Relaxed structures: Ge3Si3N8

The amount of C in Ge3Si3N8 was varied, by putting it in place of one N atom (site 1 of 8) in cells of 28 and 14 atoms. In each cell the atoms and the lattice relaxed.

Ge3Si3N8 (Pm), relaxed in PBEsol (GPAW):
{"group": "Pm", "cell": {"a": 7.852, "b": 3.009, "c": 7.879, "beta": 119.82}, "sites": [["Ge", "1a", 0.759, 0, 0.5851], ["Ge", "1b", 0.1745, 0.5, 0.7707], ["Ge", "1b", 0.5949, 0.5, 0.8326], ["N", "1a", 0.0263, 0, 0.7012], ["N", "1a", 0.2982, 0, 0.327], ["N", "1a", 0.6635, 0, 0.3205], ["N", "1a", 0.684, 0, 0.9844], ["N", "1b", 0.3298, 0.5, 0.6572], ["N", "1b", 0.3389, 0.5, 0.0411], ["N", "1b", 0.6846, 0.5, 0.6584], ["N", "1b", 0.9735, 0.5, 0.3047], ["Si", "1a", 0.4075, 0, 0.1762], ["Si", "1a", 0.8326, 0, 0.2379], ["Si", "1b", 0.2326, 0.5, 0.4032]]}

C substituting for N (site 1 of 8) in Ge3Si3N8 (Pm), 6.25% C, spin-polarized, relaxed in PBEsol (GPAW):
28
Lattice="0 -6.0057 0 7.95 0 0.0045 -3.971 3.0029 6.8575" pbc="T T T"
N 5.506 -3.003 0.216
N 5.41 0 0.192
Ge 5.425 -4.503 1.214
Ge 5.425 -1.503 1.214
Si 2.295 -4.506 1.591
Si 2.295 -1.499 1.591
N 1.439 0 2.011
N 1.431 -3.003 2.05
N -0.995 -4.501 2.281
N 3.914 -4.503 2.271
N -0.995 -1.504 2.281
N 3.914 -1.503 2.271
Si -0.186 0 2.722
Si -0.202 -3.003 2.769
Ge 4.24 -1.508 4.086
Ge 4.24 1.508 4.086
N -0.084 -3.003 4.543
C -0.086 0 4.548
N 5.139 -3.003 4.654
N 2.537 -1.514 4.74
N 5.049 0 4.726
N 2.537 1.514 4.74
Ge 1.637 -3.003 5.228
Ge 1.661 0 5.245
Si -1.422 -3.003 5.705
Si -1.481 0 5.732
N -1.469 -1.509 6.681
N -1.469 1.509 6.681

C substituting for N (site 1 of 8) in Ge3Si3N8 (Pm), 12.5% C, spin-polarized, relaxed in PBEsol (GPAW):
14
Lattice="0 2.9822 0 -4.0343 0 6.9245 8.0329 0 -0.0208" pbc="T T T"
N 5.455 0 0.199
Ge 5.452 1.491 1.219
Si 2.323 1.491 1.593
N 1.458 0 2.036
N -0.999 1.491 2.236
N 3.94 1.491 2.288
Si -0.189 0 2.715
Ge 4.265 1.491 4.108
C -0.09 0 4.57
N 5.145 0 4.691
N 2.601 1.491 4.845
Ge 1.667 0 5.297
Si -1.506 0 5.778
N -1.532 1.491 6.751
